Relaxed structures: K2PtI3Br

In K2PtI3Br, every K atom was replaced by Rb or Ag. Each began in the structure of K2PtI3Br, and the atoms and the lattice relaxed within its symmetry.

K2PtI3Br (Amm2), relaxed in r2SCAN (VASP):
{"group": "Amm2", "cell": {"a": 4.564, "b": 10.661, "c": 11.547}, "sites": [["Br", "2a", 0, 0, 0.2182], ["I", "2a", 0, 0, 0.7773], ["I", "4d", 0, 0.2465, 0.0019], ["K", "4e", 0.5, 0.2345, 0.2493], ["Pt", "2a", 0, 0, 0.002]]}

K2PtI3Br (Amm2), relaxed in SCAN (VASP):
{"group": "Amm2", "cell": {"a": 4.548, "b": 10.59, "c": 11.456}, "sites": [["Br", "2a", 0, 0, 0.2189], ["I", "2a", 0, 0, 0.7779], ["I", "4d", 0, 0.2456, 0.0017], ["K", "4e", 0.5, 0.2337, 0.2491], ["Pt", "2a", 0, 0, 0.0015]]}

K2PtI3Br (Amm2), relaxed in LDA (SIESTA):
{"group": "Amm2", "cell": {"a": 4.342, "b": 10.176, "c": 11.148}, "sites": [["Br", "2a", 0, 0, 0.2242], ["I", "2a", 0, 0, 0.7718], ["I", "4d", 0, 0.2431, 0.5014], ["K", "4e", 0.5, 0.2344, 0.2488], ["Pt", "2a", 0, 0, 0.0035]]}

Ag2PtI3Br (Amm2), unstable to distortion according to a learned potential, relaxed in r2SCAN (VASP):
{"group": "Amm2", "cell": {"a": 4.085, "b": 12.357, "c": 8.641}, "sites": [["Ag", "4e", 0.5, 0.1968, 0.7342], ["Br", "2a", 0, 0, 0.2944], ["I", "2a", 0, 0, 0.7091], ["I", "4d", 0, 0.2113, 0.008], ["Pt", "2a", 0, 0, 0.0121]]}

Ag2PtI3Br (Amm2), unstable to distortion according to a learned potential, relaxed in PBEsol (VASP):
{"group": "Amm2", "cell": {"a": 3.988, "b": 12.172, "c": 8.414}, "sites": [["Ag", "4e", 0.5, 0.1928, 0.7329], ["Br", "2a", 0, 0, 0.3013], ["I", "2a", 0, 0, 0.7054], ["I", "4d", 0, 0.2129, 0.007], ["Pt", "2a", 0, 0, 0.0135]]}

Ag2PtI3Br (Amm2), unstable to distortion according to a learned potential, relaxed in SCAN (VASP):
{"group": "Amm2", "cell": {"a": 4.068, "b": 12.279, "c": 8.562}, "sites": [["Ag", "4e", 0.5, 0.195, 0.737], ["Br", "2a", 0, 0, 0.2935], ["I", "2a", 0, 0, 0.7078], ["I", "4d", 0, 0.2105, 0.0073], ["Pt", "2a", 0, 0, 0.01]]}

Ag2PtI3Br (Amm2), unstable to distortion according to a learned potential, relaxed in LDA (SIESTA):
{"group": "Amm2", "cell": {"a": 3.923, "b": 12.03, "c": 8.36}, "sites": [["Ag", "4e", 0.5, 0.1918, 0.7401], ["Br", "2a", 0, 0, 0.2988], ["I", "2a", 0, 0, 0.6985], ["I", "4d", 0, 0.2164, 0.0061], ["Pt", "2a", 0, 0, 0.0104]]}

Ag2PtI3Br (Amm2), held on the lattice of K2PtI3Br, relaxed in PBEsol (VASP):
{"group": "Amm2", "cell": {"a": 4.543, "b": 10.547, "c": 11.332}, "sites": [["Ag", "4e", 0.5, 0.149, 0.6653], ["Br", "2a", 0, 0, 0.2483], ["I", "2a", 0, 0, 0.8027], ["I", "4d", 0, 0.2482, 0.0411], ["Pt", "2a", 0, 0, 0.036]]}

Ag2PtI3Br (Amm2), held on the lattice of K2PtI3Br, relaxed in SCAN (VASP):
{"group": "Amm2", "cell": {"a": 4.548, "b": 10.589, "c": 11.459}, "sites": [["Ag", "4e", 0.5, 0.177, 0.6712], ["Br", "2a", 0, 0, 0.245], ["I", "2a", 0, 0, 0.8043], ["I", "4d", 0, 0.2453, 0.0373], ["Pt", "2a", 0, 0, 0.0338]]}
